Relaxed structures: CuGaTe2

The amount of Ag in CuGaTe2 was varied, by putting it in place of one Cu atom in cells of 40 and 16 atoms. In each cell the atoms and the lattice relaxed.

CuGaTe2 (I-42d), relaxed in sX-LDA (VASP):
{"group": "I-42d", "cell": {"a": 6.029, "c": 11.899}, "sites": [["Cu", "4a", 0, 0, 0], ["Ga", "4b", 0, 0, 0.5], ["Te", "8d", 0.2468, 0.25, 0.125]]}

Ag substituting for Cu in CuGaTe2 (I-42d), 10% Ag, relaxed in HSE06 (our DFT code):
{"group": "I-4", "cell": {"a": 13.617, "c": 12.061}, "sites": [["Ag", "2d", 0, 0.5, 0.75], ["Cu", "2b", 0, 0, 0.5], ["Cu", "8g", 0.1003, 0.7026, 0.0036], ["Cu", "8g", 0.1011, 0.2007, 0.2494], ["Ga", "2a", 0, 0, 0], ["Ga", "2c", 0, 0.5, 0.25], ["Ga", "8g", 0.0987, 0.1977, 0.7499], ["Ga", "8g", 0.1007, 0.7017, 0.4981], ["Te", "8g", 0.0457, 0.8517, 0.3737], ["Te", "8g", 0.0492, 0.3479, 0.1251], ["Te", "8g", 0.0533, 0.8488, 0.8758], ["Te", "8g", 0.0544, 0.3446, 0.6175], ["Te", "8g", 0.2493, 0.2506, 0.3733]]}

Ag substituting for Cu in CuGaTe2 (I-42d), 10% Ag, relaxed in PBEsol (our DFT code):
{"group": "I-4", "cell": {"a": 13.431, "c": 11.992}, "sites": [["Ag", "2d", 0, 0.5, 0.75], ["Cu", "2b", 0, 0, 0.5], ["Cu", "8g", 0.1006, 0.7029, 0.004], ["Cu", "8g", 0.1011, 0.2005, 0.2494], ["Ga", "2a", 0, 0, 0], ["Ga", "2c", 0, 0.5, 0.25], ["Ga", "8g", 0.0984, 0.1977, 0.7496], ["Ga", "8g", 0.1009, 0.7016, 0.4977], ["Te", "8g", 0.0425, 0.8534, 0.3737], ["Te", "8g", 0.0474, 0.3445, 0.1253], ["Te", "8g", 0.056, 0.3474, 0.6167], ["Te", "8g", 0.0566, 0.8472, 0.8759], ["Te", "8g", 0.2464, 0.252, 0.3728]]}

Ag substituting for Cu in CuGaTe2 (I-42d), 10% Ag, relaxed in r2SCAN (our DFT code):
{"group": "I-4", "cell": {"a": 13.544, "c": 12.056}, "sites": [["Ag", "2d", 0, 0.5, 0.75], ["Cu", "2b", 0, 0, 0.5], ["Cu", "8g", 0.1005, 0.7028, 0.004], ["Cu", "8g", 0.1012, 0.2006, 0.2493], ["Ga", "2a", 0, 0, 0], ["Ga", "2c", 0, 0.5, 0.25], ["Ga", "8g", 0.0985, 0.1976, 0.7497], ["Ga", "8g", 0.1008, 0.7018, 0.4978], ["Te", "8g", 0.0438, 0.8527, 0.3736], ["Te", "8g", 0.0482, 0.346, 0.1252], ["Te", "8g", 0.0552, 0.8478, 0.8759], ["Te", "8g", 0.0554, 0.3457, 0.6167], ["Te", "8g", 0.2477, 0.2514, 0.3729]]}

Ag substituting for Cu in CuGaTe2 (I-42d), 10% Ag, relaxed in sX-LDA (VASP):
{"group": "I-4", "cell": {"a": 13.552, "c": 11.924}, "sites": [["Ag", "2d", 0, 0.5, 0.75], ["Cu", "2b", 0, 0, 0.5], ["Cu", "8g", 0.1002, 0.7024, 0.0034], ["Cu", "8g", 0.1012, 0.2008, 0.2494], ["Ga", "2a", 0, 0, 0], ["Ga", "2c", 0, 0.5, 0.25], ["Ga", "8g", 0.0988, 0.1977, 0.7499], ["Ga", "8g", 0.1005, 0.7015, 0.4983], ["Te", "8g", 0.0469, 0.8511, 0.3738], ["Te", "8g", 0.0497, 0.3492, 0.125], ["Te", "8g", 0.0521, 0.8494, 0.8758], ["Te", "8g", 0.0538, 0.3441, 0.6178], ["Te", "8g", 0.2495, 0.2499, 0.8736]]}

Ag substituting for Cu in CuGaTe2 (I-42d), 25% Ag, relaxed in HSE06 (our DFT code):
16
Lattice="3.0663 -3.0676 -6.0437 3.0663 -3.0676 6.0437 -6.1371 -6.1396 0" pbc="T T T"
Cu -3.07 -6.139 -3.021
Ga -0.001 -3.069 -3.009
Te -1.527 -7.65 -1.537
Te 1.47 -4.575 -1.42
Cu -0.001 -12.214 -0.001
Ga -3.047 -9.183 0
Cu -0.006 -6.198 -0.001
Ga -3.092 -3.094 0
Te -4.577 -7.592 1.437
Te -1.563 -4.685 1.437
Te -1.513 -10.733 1.522
Te 1.506 -7.68 1.522
Ga -3.07 -6.139 3.01
Ag -0.001 -3.069 3.019
Te -1.546 -7.695 4.506
Te 1.594 -4.63 4.623

Ag substituting for Cu in CuGaTe2 (I-42d), 25% Ag, relaxed in PBEsol (our DFT code):
16
Lattice="3.0232 -3.0244 -6.012 3.0232 -3.0244 6.012 -6.0514 -6.0537 0" pbc="T T T"
Ga -0.001 -3.026 -2.993
Te -1.507 -7.493 -1.534
Te 1.443 -4.557 -1.406
Cu 0.005 -12.039 -0.001
Ga -3.002 -9.054 0
Ga 2.994 -9.1 0
Cu -0.012 -6.115 -0.001
Te -4.555 -7.481 1.427
Te -1.499 -4.624 1.427
Te -1.439 -10.583 1.514
Te 1.431 -7.571 1.514
Cu -0.004 -9.077 3.005
Ga -3.027 -6.052 2.994
Ag -0.001 -3.026 3.005
Te -1.524 -7.636 4.478
Te 1.578 -4.519 4.606

Ag substituting for Cu in CuGaTe2 (I-42d), 25% Ag, relaxed in r2SCAN (our DFT code):
16
Lattice="3.0504 -3.0516 -6.0449 3.0504 -3.0516 6.0449 -6.1053 -6.1077 0" pbc="T T T"
Cu -3.054 -6.107 -3.023
Ga -0.001 -3.053 -3.008
Te -1.517 -7.581 -1.542
Te 1.456 -4.573 -1.412
Cu 0.003 -12.149 -0.001
Ga -3.027 -9.133 0
Cu -0.009 -6.167 -0.001
Ga -3.08 -3.081 0
Te -4.571 -7.545 1.433
Te -1.536 -4.668 1.433
Te -1.473 -10.678 1.522
Te 1.467 -7.638 1.522
Ga -3.054 -6.107 3.01
Ag -0.001 -3.053 3.02
Te -1.54 -7.684 4.503
Te 1.592 -4.584 4.633

Ag substituting for Cu in CuGaTe2 (I-42d), 25% Ag, relaxed in sX-LDA (VASP):
16
Lattice="3.0459 -3.0473 -5.9654 3.0459 -3.0473 5.9654 -6.0993 -6.1022 0" pbc="T T T"
Cu -3.052 -6.1 -2.978
Ga -0.002 -3.049 -2.967
Te -1.521 -7.624 -1.513
Te 1.464 -4.538 -1.406
Cu -0.01 -12.133 -0.004
Ga 3.022 -9.164 0
Ga -3.033 -9.131 0
Cu -0.002 -6.162 -0.004
Te -4.539 -7.548 1.417
Te -1.564 -4.653 1.417
Te -1.527 -10.664 1.509
Te 1.516 -7.631 1.509
Ga -3.052 -6.1 2.969
Ag -0.002 -3.049 2.97
Te -1.537 -7.624 4.452
Te 1.578 -4.608 4.559
